Relaxed structures: CaSb2O6

The amount of N in CaSb2O6 was varied, by putting it in place of one O atom in cells of 72, 36 and 9 atoms. In each cell the atoms and the lattice relaxed.

CaSb2O6 (P-31m), relaxed in WC (GPAW):
{"group": "P-31m", "cell": {"a": 5.254, "c": 5.031}, "sites": [["Ca", "1a", 0, 0, 0], ["O", "6k", 0, 0.368, 0.2818], ["Sb", "2d", "1/3", "2/3", 0.5]]}

CaSb2O6 (P-31m), relaxed in r2SCAN+rVV10 (VASP):
{"group": "P-31m", "cell": {"a": 5.251, "c": 4.986}, "sites": [["Ca", "1a", 0, 0, 0], ["O", "6k", 0, 0.3683, 0.2811], ["Sb", "2d", "1/3", "2/3", 0.5]]}

N substituting for O in CaSb2O6 (P-31m), 2.08% N, spin-polarized, relaxed in r2SCAN (our DFT code):
72
Lattice="-0.0117 -0.0202 10.0681 10.526 0.0005 -0.0121 5.2634 9.1165 -0.0242" pbc="T T T"
Ca 0.008 0.013 0
Ca 5.259 0.005 -0.003
Ca 2.623 4.543 -0.008
Ca 7.901 4.557 -0.015
O 1.93 -0.003 1.433
O 7.2 0.008 1.416
O 4.294 1.697 1.407
O 9.559 1.671 1.421
O 1.663 2.88 1.399
O 6.915 2.879 1.398
O 4.569 4.571 1.41
O 9.848 4.567 1.395
O 6.933 6.24 1.404
O 12.2 6.243 1.398
O 9.562 7.429 1.386
O 4.304 7.455 1.408
Sb 2.65 1.525 2.508
Sb 7.888 1.533 2.506
Sb 5.265 3.053 2.501
Sb 10.522 3.058 2.495
Sb 5.271 6.09 2.492
Sb 10.537 6.087 2.489
Sb 7.909 7.598 2.494
Sb 13.164 7.61 2.48
O 8.657 9.107 3.544
O 8.577 0.014 3.602
N 0.928 1.607 3.65
O 6.224 1.689 3.592
O 3.606 2.901 3.598
O 8.821 2.935 3.556
O 5.955 4.571 3.589
O 11.235 4.574 3.586
O 8.876 6.235 3.58
O 3.616 6.264 3.594
O 6.25 7.436 3.59
O 11.507 7.444 3.577
Ca 2.648 4.586 5.024
Ca 7.878 4.558 5.012
Ca 10.534 9.103 5
Ca 5.202 9.011 5.068
O 9.538 1.649 6.442
O 4.284 1.653 6.444
O 1.647 2.852 6.42
O 6.913 2.854 6.449
O 9.815 4.537 6.432
O 12.173 6.219 6.446
O 9.541 7.415 6.437
O 7.185 9.085 6.43
O 12.461 9.084 6.439
O 4.562 4.535 6.458
O 6.899 6.217 6.451
O 4.264 7.385 6.466
Sb 2.618 1.497 7.526
Sb 7.883 1.496 7.543
Sb 5.252 3.011 7.538
Sb 10.513 3.016 7.514
Sb 10.507 6.054 7.526
Sb 7.88 7.576 7.531
Sb 13.138 7.57 7.55
Sb 5.25 6.047 7.562
O 3.309 -0.015 8.634
O 0.959 1.662 8.616
O 6.219 1.652 8.63
O 3.584 2.857 8.618
O 8.859 2.858 8.622
O 5.946 4.526 8.638
O 11.208 4.533 8.606
O 8.847 6.213 8.618
O 6.22 7.419 8.631
O 11.473 7.413 8.626
O 13.841 9.097 8.619
O 3.586 6.211 8.65

N substituting for O in CaSb2O6 (P-31m), 2.08% N, spin-polarized, relaxed in PBE (our DFT code):
72
Lattice="-0.0112 -0.0195 10.2249 10.6485 0.001 -0.0117 5.3251 9.2234 -0.0234" pbc="T T T"
Ca 0.005 0.009 0
Ca 5.323 0.004 -0.002
Ca 2.655 4.598 -0.007
Ca 7.99 4.612 -0.014
O 7.284 0.009 1.437
O 4.345 1.714 1.429
O 9.673 1.689 1.442
O 1.687 2.923 1.416
O 6.998 2.914 1.419
O 4.624 4.623 1.43
O 9.96 4.621 1.417
O 7.014 6.314 1.425
O 12.34 6.317 1.419
O 4.354 7.541 1.428
O 9.673 7.519 1.408
O 1.95 -0.001 1.453
Sb 2.68 1.546 2.547
Sb 7.982 1.551 2.548
Sb 5.328 3.088 2.542
Sb 10.648 3.095 2.535
Sb 5.333 6.16 2.533
Sb 10.659 6.16 2.53
Sb 8 7.689 2.536
Sb 13.317 7.7 2.521
O 8.926 2.967 3.618
O 6.027 4.625 3.649
O 11.366 4.63 3.647
O 8.978 6.31 3.641
O 11.64 7.533 3.638
O 8.755 9.215 3.606
O 8.679 0.013 3.662
N 0.937 1.623 3.696
O 6.298 1.708 3.653
O 3.65 2.936 3.659
O 3.657 6.334 3.654
O 6.321 7.524 3.651
Ca 2.678 4.639 5.101
Ca 7.973 4.609 5.089
Ca 5.268 9.125 5.145
Ca 10.654 9.211 5.077
O 4.334 1.672 6.542
O 9.648 1.669 6.542
O 1.665 2.883 6.517
O 6.993 2.89 6.547
O 9.93 4.59 6.531
O 6.983 6.289 6.549
O 12.317 6.291 6.542
O 9.654 7.502 6.536
O 7.27 9.191 6.53
O 12.603 9.193 6.537
O 4.613 4.59 6.554
O 4.317 7.478 6.561
Sb 2.649 1.514 7.645
Sb 10.635 3.052 7.634
Sb 10.632 6.126 7.644
Sb 7.974 7.664 7.65
Sb 7.974 1.515 7.661
Sb 5.312 3.048 7.656
Sb 5.312 6.12 7.676
Sb 13.292 7.661 7.664
O 11.342 4.587 8.743
O 3.349 -0.016 8.773
O 0.97 1.68 8.755
O 6.29 1.673 8.769
O 3.625 2.893 8.755
O 8.96 2.894 8.761
O 6.015 4.582 8.775
O 3.629 6.285 8.784
O 8.953 6.285 8.757
O 6.294 7.506 8.768
O 11.609 7.501 8.763
O 14.002 9.205 8.756

N substituting for O in CaSb2O6 (P-31m), 4.17% N, spin-polarized, relaxed in r2SCAN (our DFT code):
36
Lattice="5.2579 -0.0194 5.0244 -2.6458 4.5437 5.0244 -7.9155 -4.5838 5.0717" pbc="T T T"
Sb -2.637 -1.524 2.534
O 3.386 -0.026 3.544
O -1.716 2.919 3.544
O -4.295 -1.679 3.639
O -1.951 0.006 3.606
N 0.922 1.596 3.635
Ca -0.061 -0.106 5.091
Ca -5.27 -0.002 5.058
O 1.928 -0.043 6.447
O -1.001 1.649 6.447
O 1.63 2.823 6.383
O -3.613 -2.897 6.489
O -6.245 -1.69 6.471
O -0.997 -1.727 6.503
O -3.339 -0.035 6.489
O -3.628 2.843 6.46
Sb 2.615 1.496 7.516
Sb -0.012 3.012 7.516
Sb -5.272 -3.068 7.567
Sb -7.924 -1.536 7.567
Sb -2.65 -1.545 7.599
Sb -2.647 1.498 7.558
O 0.952 1.648 8.603
O -1.665 2.858 8.631
O -1.678 -2.906 8.684
O -4.312 -1.703 8.681
O -7.222 -0.023 8.681
O -1.952 -0.015 8.664
O -4.303 1.673 8.661
Ca 2.603 4.508 10.036
Ca -5.274 -0.008 10.095
O -3.625 -2.944 11.512
O -8.64 -0.048 11.512
O -3.348 -0.034 11.513
O -1.007 1.635 11.513
Sb -2.659 1.476 12.623

N substituting for O in CaSb2O6 (P-31m), 4.17% N, spin-polarized, relaxed in PBE (our DFT code):
36
Lattice="5.3194 -0.0184 5.1016 -2.6756 4.5976 5.1016 -8.0076 -4.6377 5.1477" pbc="T T T"
Sb -2.668 -1.543 2.572
O 3.424 -0.026 3.605
O -1.735 2.952 3.605
O -4.346 -1.698 3.696
O -1.972 0.004 3.666
N 0.931 1.612 3.683
Ca -5.334 -0.007 5.135
Ca -0.058 -0.1 5.168
O 1.95 -0.041 6.545
O -1.011 1.668 6.545
O 1.65 2.857 6.48
O -3.655 -2.932 6.585
O -6.315 -1.705 6.564
O -1.007 -1.743 6.595
O -3.378 -0.034 6.583
O -3.668 2.878 6.556
Sb 2.646 1.514 7.635
Sb -0.012 3.049 7.635
Sb -5.334 -3.101 7.683
Sb -8.014 -1.554 7.683
Sb -2.68 -1.562 7.711
Sb -2.678 1.516 7.673
O 0.964 1.669 8.742
O -1.697 -2.939 8.817
O -4.361 -1.721 8.816
O -7.305 -0.021 8.816
O -1.973 -0.015 8.797
O -4.354 1.69 8.796
O -1.686 2.891 8.768
Ca -5.334 -0.007 10.247
Ca 2.634 4.561 10.187
O -3.665 -2.98 11.686
O -8.743 -0.048 11.686
O -3.388 -0.034 11.686
O -1.016 1.655 11.684
Sb -2.688 1.496 12.813

N substituting for O in CaSb2O6 (P-31m), 16.7% N, spin-polarized, relaxed in r2SCAN (our DFT code):
9
Lattice="-0.0382 -0.0662 5.0373 5.3079 0.0029 -0.0398 2.6565 4.6011 -0.0796" pbc="T T T"
Ca 2.627 4.55 -0.012
O 1.636 2.833 1.326
O 4.603 4.57 1.339
O 4.308 1.673 1.378
Sb 5.296 3.065 2.438
Sb 2.657 1.521 2.478
O 3.593 2.943 3.513
O 3.404 -0.015 3.552
N 0.929 1.608 3.62

N substituting for O in CaSb2O6 (P-31m), 16.7% N, spin-polarized, relaxed in PBE (our DFT code):
9
Lattice="-0.0384 -0.0665 5.1044 5.3699 0.0041 -0.04 2.6885 4.6566 -0.08" pbc="T T T"
Ca 2.661 4.608 -0.018
O 1.658 2.871 1.335
O 4.36 1.69 1.397
O 4.653 4.625 1.357
Sb 2.688 1.541 2.514
Sb 5.361 3.102 2.474
O 3.443 -0.014 3.608
O 3.636 2.978 3.568
N 0.94 1.628 3.664

N substituting for O in CaSb2O6 (P-31m), 16.7% N, spin-polarized, relaxed in WC (GPAW):
9
Lattice="-0.0406 -0.0704 5.0076 5.3094 0.002 -0.0421 2.6565 4.6011 -0.0842" pbc="T T T"
Ca 2.63 4.555 -0.019
O 1.631 2.825 1.293
O 4.601 4.565 1.317
O 4.306 1.668 1.359
Sb 5.298 3.061 2.423
Sb 2.654 1.519 2.466
O 3.408 -0.015 3.541
O 3.592 2.946 3.499
N 0.927 1.606 3.603

N substituting for O in CaSb2O6 (P-31m), 16.7% N, spin-polarized, relaxed in r2SCAN+rVV10 (VASP):
9
Lattice="-0.0398 -0.0689 4.9851 5.3043 0.0032 -0.041 2.6549 4.5985 -0.0821" pbc="T T T"
Ca 2.625 4.546 -0.009
O 4.302 1.674 1.35
O 1.63 2.823 1.296
O 4.603 4.566 1.309
Sb 5.292 3.062 2.411
Sb 2.655 1.519 2.452
O 3.404 -0.014 3.523
O 3.59 2.944 3.482
N 0.927 1.605 3.594
